Trigonal BaFeSbO6 from first principles

BaFeSbO6 was derived from BaRuSbO6 (P312) by replacing Ru by Fe.

How was it computed?
The geometry is from r2SCAN (VASP, 520 eV cutoff) under symmetry constraints. Single-point runs followed with the hybrid HSE06 (VASP). Values from PBEsol (VASP) and the machine-learned potential SevenNet-0 follow a separate relaxation.

Computing times, on virtual CPUs of a shared Intel Xeon server
Method | k-points | One run
r2SCAN (VASP) | 7×7×6 | not given
PBEsol (VASP) | 7×7×6 | not given
HSE06 (VASP) | 4×4×3 | not given
HSE06+BSE (VASP) | 6×6×5 | not given
SevenNet-0 | n/a | under 1 s on 1 CPU
PBEsol+DMFT (w2dynamics) | 8×8×6 | 19 min on 8 CPUs
One run is the wall time to compute the 9-atom cell from scratch, at fixed geometry with those k-points, plus any analysis of its bands, orbitals and charges, which differs between methods. The time of a method with +BSE in its name includes its semilocal bands and screening, but not the run whose gap it borrows. DMFT's k-points and times are for primitive cells, which can have fewer atoms, and one run covers its bands and all the iterations of its loop.

Spin-orbit coupling is left out of the properties listed below, though the crystal holds Sb. Optical values are for the mean permittivity over polarisations, from direct transitions, broadened by 0.1 eV or more, and lack excitons, local fields and phonons. They have a k-mesh of their own (10×10×8), which can leave them a few per cent off. For HSE06 they come from the transitions of r2SCAN, all moved by the difference between the direct gaps, which can jump by a few tenths of an eV where that gap changes its k-point or its bands. The onset of absorption is not the band gap. In tests on known crystals, it was typically 23% too low in PBEsol and 8% too low in r2SCAN, but 9% too high with the hybrid HSE06. Where d or f shells are partly filled, semilocal DFT can put their empty levels several eV too low, or make an insulator a metal, and the spectrum is then far off. In tests on transparent crystals, the index at 589 nm was typically 11% too high in PBEsol and 6% too high in r2SCAN, and 3 or 4% off with the hybrid HSE06. The spins were started parallel, and another order may lie lower.

Where are the atoms?
The crystal is trigonal (P312). Its primitive cell in POSCAR format:
BaFeSbO6
1.0
5.1325 0 0
-2.5663 4.4449 0
0 0 5.7733
O Fe Sb Ba
6 1 1 1
Direct
0.0178 0.3963 0.6879
0.6037 0.6215 0.6879
0.3785 0.9822 0.6879
0.6037 0.9822 0.3121
0.3785 0.3963 0.3121
0.0178 0.6215 0.3121
0.3333 0.6667 0.5
0.6667 0.3333 0.5
0 0 0

Ba has 6 O at 2.68 Å; Fe has 6 O at 1.86 Å; Sb has 6 O at 1.99 Å.

What is known of its stability?
At 0 K, SevenNet-0 finds no imaginary vibration in a supercell of 72 atoms.

What does the calculation predict?
Band gap (eV): r2SCAN gives 1.26, HSE06 gives 2.43, PBEsol gives 0.54
Formation energy (eV/atom): r2SCAN gives −1.916, PBEsol gives −1.800
Spin moment per atom (μB): r2SCAN gives 0.33, HSE06 gives 0.33, PBEsol gives 0.33
Volume per atom (Å³): r2SCAN gives 14.63, PBEsol gives 14.48, SevenNet-0 gives 15.59
Onset of strong absorption (10 per μm), in eV: r2SCAN gives 1.98, HSE06 gives 3.33, PBEsol gives 1.51
Reflectance at 589 nm (%): r2SCAN gives 28.7, HSE06 gives 15.6, PBEsol gives 25.7

In r2SCAN the conduction edge is mainly Fe d. Dynamical mean-field theory (PBEsol+DMFT in w2dynamics; U = 7.2 eV and J = 0.82 eV on Fe d; a static U of 8 eV on O p and 2 eV on Sb p) describes the paramagnet at 600 K. Such results depend on U and J, and a gap is typically 0.6 eV off. The paramagnet is an insulator, whose states are 23% Fe d just below the gap and 72% just above. It has a gap of about 2.0 eV and unscreened d moments of up to 2.9 μB. Excitons were added by the Bethe-Salpeter equation (HSE06+BSE, in VASP), on r2SCAN bands moved rigidly to the gap of HSE06. In tests, such excitons' binding energies lay 10 to 90% above those of published calculations. The ions are held still. In a polar crystal their screening weakens the real binding, at times severalfold if it is well under 1 eV. In a magnet the binding energy is rough, and excitons that flip a spin are left out. HSE06's gap is often 1 to 3 eV too narrow in a wide-gap crystal, and about 1 eV in a thin film, which puts the excitons too low by as much, and an index up to 15% too high. In HSE06+BSE, the lowest direct exciton's binding energy is 1.05 eV and the lowest bright exciton's energy is 1.91 eV. The binding energy counts from the smallest direct gap, and that exciton is dark or weak.